Relaxed structures: BeF2

One point defect at a time was put into BeF2: Be vacancy; F vacancy. The perfect cell has 27 atoms. Its lattice was held, and the atoms relaxed.

BeF2 (P3121), relaxed in r2SCAN+rVV10:
{"group": "P3_121", "cell": {"a": 4.619, "c": 5.093}, "sites": [["Be", "3b", 0, 0.4582, "1/6"], ["F", "6c", 0.1232, 0.7138, 0.9381]]}

A neutral Be vacancy in BeF2 (P3121), 27-atom cell, spin-polarized, relaxed in PBE:
26
Lattice="-2.4227 4.1963 -5.2992 4.8454 0 -5.2992 -2.4227 -4.1963 -5.2992" pbc="T T T"
F -1.494 0.581 -12.928
Be 1.186 -2.117 -12.498
F 0.164 -1.899 -11.355
F 0.158 1.746 -11.377
Be -1.151 -2.081 -10.539
Be 1.323 2.302 -10.468
F -1.583 -0.74 -9.874
F -3.399 0.953 -9.737
F 1.443 1.382 -9.169
Be -2.488 0.03 -8.871
F 1.539 -1.211 -8.17
F 3.193 0.97 -8.246
F -0.888 3.13 -8.075
F -3.469 -0.824 -8.024
F -1.582 0.759 -7.845
Be 1.329 -2.259 -6.998
Be -1.122 1.993 -7.028
F -2.283 -2.592 -6.589
F 0.095 -1.701 -6.155
F 0.158 1.632 -6.22
F -2.224 2.429 -5.994
Be -1.279 -2.14 -5.467
F -1.955 -0.97 -4.659
F 3.293 -0.503 -4.63
F 1.473 1.104 -4.066
Be 2.41 0.027 -3.452

A neutral Be vacancy in BeF2 (P3121), 27-atom cell, spin-polarized, relaxed in r2SCAN+rVV10:
26
Lattice="-2.3094 3.9999 -5.0934 4.6187 0 -5.0934 -2.3094 -3.9999 -5.0934" pbc="T T T"
F -1.55 0.431 -12.308
Be 1.158 -2.124 -12
F 0.326 1.66 -11.136
F 0.349 -1.631 -10.806
Be -1.005 -1.828 -10.128
Be 1.299 2.201 -10.031
F -1.432 -0.463 -9.566
F -3.247 1.122 -9.165
F 1.249 1.308 -8.715
Be -2.405 0.037 -8.493
F 1.405 -1.475 -8.274
F -3.356 -1.061 -8.002
F -1.041 2.861 -7.9
F 2.754 0.652 -7.573
F -1.631 0.533 -7.252
Be 1.322 -2.174 -6.831
Be -1.053 1.855 -6.715
F -2.062 -2.542 -6.361
F 0.329 1.635 -6.103
F 0.213 -1.51 -5.925
F -1.942 2.383 -5.559
Be -1.147 -1.933 -5.254
F -1.883 -0.705 -4.594
F 3.053 -0.428 -4.499
F 1.314 1.182 -3.838
Be 2.164 0.014 -3.313

A neutral F vacancy in BeF2 (P3121), 27-atom cell, spin-polarized, relaxed in PBE:
26
Lattice="-2.4227 4.1963 -5.2992 4.8454 0 -5.2992 -2.4227 -4.1963 -5.2992" pbc="T T T"
Be 1.294 -2.151 -12.369
F 0.23 1.72 -11.669
F 0.209 -1.676 -11.351
Be -1.171 -1.974 -10.686
Be 1.288 2.145 -10.599
F -1.678 -0.659 -10.003
F 0.798 3.443 -9.874
F 1.486 0.973 -9.582
Be -2.57 0.052 -8.939
Be 2.326 -0.046 -8.747
F -3.388 -1.028 -8.162
F -1.054 3.253 -8.123
F 1.339 -0.957 -7.952
F -1.674 0.804 -7.908
F 0.812 -3.444 -7.823
F 3.256 0.724 -7.756
Be -1.177 2.065 -7.126
Be 1.253 -2.195 -7.002
F 0.216 1.763 -6.47
F -2.213 -2.458 -6.3
F -2.195 2.439 -6.002
F 0.221 -1.879 -5.864
Be -1.15 -2.177 -5.186
F -1.612 -0.939 -4.365
F 1.436 1.09 -4.325
Be 2.317 0.039 -3.57

A neutral F vacancy in BeF2 (P3121), 27-atom cell, spin-polarized, relaxed in r2SCAN+rVV10:
26
Lattice="-2.3094 3.9999 -5.0934 4.6187 0 -5.0934 -2.3094 -3.9999 -5.0934" pbc="T T T"
F -1.589 0.519 -12.44
Be 1.266 -2.129 -11.881
F 0.38 1.677 -11.381
F 0.379 -1.578 -10.736
Be -1.06 -1.809 -10.225
Be 1.266 2.164 -10.206
F -1.627 -0.473 -9.697
F 1.257 1.1 -9.085
Be -2.536 0.059 -8.563
Be 2.092 -0.024 -8.437
F -3.363 -1.102 -7.963
F -1.085 2.921 -7.951
F 1.128 -1.065 -7.838
F -1.646 0.568 -7.399
F 2.993 0.543 -7.314
Be -1.059 1.87 -6.823
Be 1.225 -2.155 -6.747
F 0.381 1.648 -6.299
F -1.939 -2.405 -6.204
F -1.917 2.364 -5.635
F 0.371 -1.718 -5.534
Be -1.049 -2.001 -4.994
F 3.027 -0.504 -4.556
F -1.611 -0.7 -4.394
F 1.25 1.172 -3.967
Be 2.129 0.031 -3.414
